Relaxed structures: WMoS2Te2

Shear strain was applied to WMoS2Te2 between [1-100] and [0001]. The strain is the decrease of the right angle between them, in hundredths of a radian. Indices refer to the conventional cell of the ordered crystal (P3m1). Only the atoms relaxed in the strained cells.

WMoS2Te2 (P3m1), relaxed in optB88-vdW (CP2K):
{"group": "P3m1", "cell": {"a": 3.404, "c": 26.929}, "sites": [["Mo", "1a", 0, 0, 0.3952], ["Mo", "1b", "1/3", "2/3", 0.6194], ["S", "1a", 0, 0, 0.0624], ["S", "1a", 0, 0, 0.5631], ["S", "1a", 0, 0, 0.6757], ["S", "1b", "1/3", "2/3", 0.4502], ["Te", "1a", 0, 0, 0.1886], ["Te", "1b", "1/3", "2/3", 0.3236], ["Te", "1b", "1/3", "2/3", 0.7975], ["Te", "1b", "1/3", "2/3", 0.9389], ["W", "1a", 0, 0, 0.8682], ["W", "1b", "1/3", "2/3", 0.1172]]}

WMoS2Te2 (P3m1), +2.25% shear strain between [1-100] and [0001], relaxed in PBE+D3(BJ) (GPAW):
{"group": "Cm", "cell": {"a": 5.738, "b": 3.312, "c": 25.817, "beta": 91.29}, "sites": [["Mo", "2a", 0.0075, 0, 0.3923], ["Mo", "2a", 0.1628, 0.5, 0.6204], ["S", "2a", 0.0015, 0, 0.679], ["S", "2a", 0.1795, 0.5, 0.4497], ["S", "2a", 0.4908, 0.5, 0.5618], ["S", "2a", 0.4934, 0.5, 0.0603], ["Te", "2a", 0.0056, 0, 0.1925], ["Te", "2a", 0.1573, 0.5, 0.7954], ["Te", "2a", 0.1674, 0.5, 0.3184], ["Te", "2a", 0.171, 0.5, 0.9428], ["W", "2a", 0.1654, 0.5, 0.1181], ["W", "2a", 0.4975, 0.5, 0.8692]]}

WMoS2Te2 (P3m1), +2.25% shear strain between [1-100] and [0001], relaxed in optB88-vdW (CP2K):
{"group": "Cm", "cell": {"a": 5.896, "b": 3.404, "c": 26.932, "beta": 91.29}, "sites": [["Mo", "2a", 0.003, 0, 0.3954], ["Mo", "2a", 0.1647, 0.5, 0.6194], ["S", "2a", 0.0034, 0, 0.6758], ["S", "2a", 0.1749, 0.5, 0.4503], ["S", "2a", 0.4927, 0.5, 0.5631], ["S", "2a", 0.4949, 0.5, 0.0621], ["Te", "2a", 0.0072, 0, 0.1885], ["Te", "2a", 0.1586, 0.5, 0.7974], ["Te", "2a", 0.1627, 0.5, 0.3238], ["Te", "2a", 0.1723, 0.5, 0.9389], ["W", "2a", 0.1669, 0.5, 0.117], ["W", "2a", 0.4988, 0.5, 0.8682]]}

WMoS2Te2 (P3m1), +4.5% shear strain between [1-100] and [0001], relaxed in PBE+D3(BJ) (GPAW):
{"group": "Cm", "cell": {"a": 5.739, "b": 3.312, "c": 25.822, "beta": 92.58}, "sites": [["Mo", "2a", 0.0131, 0, 0.3923], ["Mo", "2a", 0.164, 0.5, 0.6203], ["S", "2a", 0.008, 0, 0.6789], ["S", "2a", 0.1904, 0.5, 0.4496], ["S", "2a", 0.4865, 0.5, 0.5617], ["S", "2a", 0.488, 0.5, 0.0603], ["Te", "2a", 0.0124, 0, 0.1925], ["Te", "2a", 0.1438, 0.5, 0.7956], ["Te", "2a", 0.1663, 0.5, 0.3184], ["Te", "2a", 0.1713, 0.5, 0.943], ["W", "2a", 0.1654, 0.5, 0.1181], ["W", "2a", 0.4909, 0.5, 0.8693]]}

WMoS2Te2 (P3m1), +4.5% shear strain between [1-100] and [0001], relaxed in optB88-vdW (CP2K):
{"group": "Cm", "cell": {"a": 5.898, "b": 3.404, "c": 26.937, "beta": 92.58}, "sites": [["Mo", "2a", 0.0035, 0, 0.3953], ["Mo", "2a", 0.1688, 0.5, 0.6193], ["S", "2a", 0.013, 0, 0.6756], ["S", "2a", 0.1809, 0.5, 0.4503], ["S", "2a", 0.4906, 0.5, 0.0622], ["S", "2a", 0.4912, 0.5, 0.5629], ["Te", "2a", 0.0153, 0, 0.1885], ["Te", "2a", 0.1458, 0.5, 0.7976], ["Te", "2a", 0.1563, 0.5, 0.3238], ["Te", "2a", 0.1735, 0.5, 0.9391], ["W", "2a", 0.168, 0.5, 0.1171], ["W", "2a", 0.4931, 0.5, 0.8684]]}

WMoS2Te2 (P3m1), +6.75% shear strain between [1-100] and [0001], relaxed in PBE+D3(BJ) (GPAW):
{"group": "Cm", "cell": {"a": 5.741, "b": 3.312, "c": 25.83, "beta": 93.87}, "sites": [["Mo", "2a", 0.0441, 0, 0.392], ["Mo", "2a", 0.2892, 0.5, 0.6189], ["S", "2a", 0.1046, 0, 0.5602], ["S", "2a", 0.1405, 0, 0.6775], ["S", "2a", 0.2283, 0.5, 0.4494], ["S", "2a", 0.4395, 0.5, 0.0607], ["Te", "2a", 0.0203, 0.5, 0.7969], ["Te", "2a", 0.0654, 0.5, 0.9443], ["Te", "2a", 0.1882, 0.5, 0.3181], ["Te", "2a", 0.4799, 0.5, 0.193], ["W", "2a", 0.1239, 0.5, 0.1186], ["W", "2a", 0.3761, 0.5, 0.8705]]}
